Co2PtNi9 (P4/mmm)

This crystal was built from Fe2PtNi9 (P4/mmm; itself made from Ni3Fe by substitution) by replacing Fe by Co.

How was it computed?
We optimised the atoms and lattice with plane-wave PBE in VASP, keeping the symmetry. For comparison we relaxed it with the machine-learned potential PET-OMat-S.

Computing times, on virtual CPUs of a shared server
Method | k-points | One run
PBE (VASP) | 8×8×3 | 3.1 min on 6 CPUs
PET-OMat-S | n/a | 1.2 s on 1 CPU
One run is the wall time to compute the 12-atom cell from scratch, at fixed geometry with those k-points, plus any analysis of its bands, orbitals and charges, which differs between methods.

The density of states is a broadened average over interpolated bands, and can be 20% or more from the value at the Fermi level itself. The spins were started parallel, and another order may lie lower.

Where are the atoms?
{"space_group": "P4/mmm (No. 123)", "abc_angstrom": [3.573, 3.573, 10.66], "angles": [90, 90, 90], "sites": [["Co", "2g", 0, 0, 0.3362], ["Ni", "4i", 0, 0.5, 0.177], ["Ni", "1c", 0.5, 0.5, 0], ["Ni", "2e", 0, 0.5, 0.5], ["Ni", "2h", 0.5, 0.5, 0.3383], ["Pt", "1a", 0, 0, 0]]}

What does the calculation predict?
Property | Method and value
Formation energy (eV/atom) | PBE gives −0.014, PET-OMat-S gives −0.015
Spin moment per atom (μB) | PBE gives 0.80
Volume per atom (Å³) | PBE gives 11.34, PET-OMat-S gives 11.25
Bulk modulus (GPa) | PET-OMat-S gives 198
Density of states within 0.4 eV of E_F (states/eV per atom) | PBE gives 1.44

It has no band gap in PBE, and the states at the Fermi level are mainly Ni d and Co d. Local-orbital PBE in the program CP2K has no result, as it didn't converge within the allowed steps.

What is known of its stability?
At 0 K, PET-OMat-S finds no imaginary vibration in a supercell of 48 atoms.